Relaxed structures: NiSb2

Films of NiSb2 with (001) faces were cut to different thicknesses. Each has the bulk's composition, and bare surfaces. The in-plane lattice was held at the bulk's, and all atoms relaxed.

NiSb2 (Pa-3), relaxed in r2SCAN+rVV10:
{"group": "Pa-3", "cell": {"a": 6.246}, "sites": [["Ni", "4a", 0, 0, 0], ["Sb", "8c", 0.1311, 0.6311, 0.8689]]}

The (001) surface of NiSb2 (Pa-3), 6.2 Å film, relaxed in r2SCAN:
12
Lattice="6.2735 0 0 0 6.2735 0 0 0 17.7562" pbc="T T F"
Sb 5.322 2.171 6.844
Sb 4.088 5.307 6.844
Ni 6.211 0.045 7.64
Ni 3.2 3.182 7.64
Sb 2.247 0.921 7.878
Sb 0.89 4.058 7.878
Sb 5.384 0.921 9.879
Sb 4.027 4.058 9.879
Ni 3.074 0.045 10.117
Ni 0.063 3.182 10.117
Sb 2.186 2.171 10.912
Sb 0.951 5.307 10.912

The (001) surface of NiSb2 (Pa-3), 6.2 Å film, relaxed in PBEsol:
12
Lattice="6.2149 0 0 0 6.2149 0 0 0 17.7562" pbc="T T F"
Sb 5.269 2.15 6.85
Sb 4.053 5.257 6.85
Ni 6.153 0.039 7.641
Ni 3.17 3.147 7.641
Sb 2.214 0.919 7.9
Sb 0.894 4.026 7.9
Sb 5.321 0.919 9.856
Sb 4.001 4.026 9.856
Ni 3.045 0.039 10.115
Ni 0.062 3.147 10.115
Sb 2.162 2.15 10.906
Sb 0.946 5.257 10.906

The (001) surface of NiSb2 (Pa-3), 6.2 Å film, relaxed in r2SCAN+rVV10:
12
Lattice="6.2468 0 0 0 6.2468 0 0 0 17.7562" pbc="T T F"
Sb 5.301 2.162 6.839
Sb 4.069 5.286 6.839
Ni 6.184 0.044 7.638
Ni 3.186 3.168 7.638
Sb 2.237 0.917 7.885
Sb 0.886 4.04 7.885
Sb 5.361 0.917 9.871
Sb 4.009 4.04 9.871
Ni 3.061 0.044 10.118
Ni 0.063 3.168 10.118
Sb 2.177 2.162 10.917
Sb 0.946 5.286 10.917

The (001) surface of NiSb2 (Pa-3), 9.3 Å film, relaxed in r2SCAN:
18
Lattice="6.2735 0 0 0 6.2735 0 0 0 20.8637" pbc="T T F"
Sb 5.349 1.539 6.545
Sb 4.061 4.676 6.545
Ni 3.325 2.488 7.855
Ni 6.086 5.625 7.855
Sb 2.186 0.204 7.981
Sb 0.951 3.34 7.981
Sb 5.127 1.164 9.43
Sb 4.283 4.301 9.43
Ni 3.137 0 10.432
Ni 0 3.137 10.432
Sb 1.991 1.972 11.433
Sb 1.146 5.109 11.433
Sb 5.323 2.933 12.883
Sb 4.087 6.07 12.883
Ni 0.188 0.649 13.009
Ni 2.949 3.786 13.009
Sb 2.213 1.598 14.319
Sb 0.924 4.735 14.319

The (001) surface of NiSb2 (Pa-3), 9.3 Å film, relaxed in PBEsol:
18
Lattice="6.2149 0 0 0 6.2149 0 0 0 20.8637" pbc="T T F"
Sb 5.254 1.386 6.594
Sb 4.068 4.494 6.594
Ni 3.291 2.35 7.945
Ni 6.031 5.458 7.945
Sb 2.173 0.096 7.993
Sb 0.935 3.203 7.993
Sb 5.158 1.06 9.513
Sb 4.164 4.167 9.513
Ni 3.107 0 10.432
Ni 0 3.107 10.432
Sb 2.051 2.048 11.35
Sb 1.057 5.155 11.35
Ni 0.184 0.757 12.919
Sb 5.28 3.012 12.871
Ni 2.924 3.865 12.919
Sb 4.042 6.119 12.871
Sb 2.147 1.721 14.269
Sb 0.961 4.829 14.269

The (001) surface of NiSb2 (Pa-3), 9.3 Å film, relaxed in r2SCAN+rVV10:
18
Lattice="6.2468 0 0 0 6.2468 0 0 0 20.8637" pbc="T T F"
Sb 5.319 1.499 6.561
Sb 4.051 4.623 6.561
Ni 3.311 2.446 7.883
Ni 6.06 5.57 7.883
Sb 2.176 0.176 7.989
Sb 0.948 3.299 7.989
Sb 5.126 1.135 9.451
Sb 4.244 4.259 9.451
Ni 3.123 0 10.432
Ni 0 3.123 10.432
Sb 2.003 1.988 11.413
Sb 1.121 5.112 11.413
Sb 5.299 2.948 12.875
Sb 4.071 6.071 12.875
Ni 0.187 0.677 12.981
Ni 2.936 3.8 12.981
Sb 2.196 1.624 14.303
Sb 0.927 4.747 14.303

The (001) surface of NiSb2 (Pa-3), 12.4 Å film, relaxed in r2SCAN:
24
Lattice="6.2735 0 0 0 6.2735 0 0 0 23.9712" pbc="T T F"
Sb 5.277 1.608 6.824
Sb 4.133 4.745 6.824
Sb 2.208 0.4 8.006
Sb 0.929 3.537 8.006
Ni 3.291 2.662 8.192
Ni 6.12 5.799 8.192
Sb 5.246 1.468 9.746
Sb 4.164 4.605 9.746
Ni 3.061 0.472 10.467
Ni 0.076 3.609 10.467
Sb 2.322 2.8 11.146
Sb 0.814 5.937 11.146
Sb 5.459 2.8 12.826
Sb 3.951 5.937 12.826
Ni 6.198 0.472 13.504
Ni 3.212 3.609 13.504
Sb 2.109 1.468 14.225
Sb 1.028 4.605 14.225
Ni 0.154 2.662 15.779
Ni 2.983 5.799 15.779
Sb 5.344 0.4 15.965
Sb 4.066 3.537 15.965
Sb 2.14 1.608 17.147
Sb 0.996 4.745 17.147

The (001) surface of NiSb2 (Pa-3), 12.4 Å film, relaxed in PBEsol:
24
Lattice="6.2149 0 0 0 6.2149 0 0 0 23.9712" pbc="T T F"
Sb 5.215 1.549 6.842
Sb 4.107 4.656 6.842
Sb 2.172 0.38 8.027
Sb 0.935 3.488 8.027
Ni 3.278 2.61 8.273
Ni 6.045 5.718 8.273
Sb 5.205 1.482 9.765
Sb 4.117 4.59 9.765
Ni 3.028 0.508 10.467
Ni 0.079 3.615 10.467
Sb 2.289 2.793 11.182
Sb 0.818 5.9 11.182
Sb 5.397 2.793 12.789
Sb 3.926 5.9 12.789
Ni 6.136 0.508 13.504
Ni 3.186 3.615 13.504
Sb 2.098 1.482 14.206
Sb 1.009 4.59 14.206
Ni 0.17 2.61 15.698
Ni 2.937 5.718 15.698
Sb 5.28 0.38 15.945
Sb 4.043 3.488 15.945
Sb 2.108 1.549 17.129
Sb 1 4.656 17.129

The (001) surface of NiSb2 (Pa-3), 12.4 Å film, relaxed in r2SCAN+rVV10:
24
Lattice="6.2468 0 0 0 6.2468 0 0 0 23.9712" pbc="T T F"
Sb 5.255 1.588 6.835
Sb 4.116 4.712 6.835
Sb 2.194 0.391 8.019
Sb 0.929 3.515 8.019
Ni 3.282 2.641 8.224
Ni 6.088 5.765 8.224
Sb 5.227 1.47 9.755
Sb 4.144 4.594 9.755
Ni 3.048 0.482 10.471
Ni 0.076 3.606 10.471
Sb 2.31 2.797 11.157
Sb 0.813 5.92 11.157
Sb 5.433 2.797 12.814
Sb 3.937 5.92 12.814
Ni 6.171 0.482 13.5
Ni 3.199 3.606 13.5
Sb 2.103 1.47 14.216
Sb 1.02 4.594 14.216
Ni 0.158 2.641 15.747
Ni 2.965 5.765 15.747
Sb 5.318 0.391 15.953
Sb 4.052 3.515 15.953
Sb 2.131 1.588 17.136
Sb 0.992 4.712 17.136
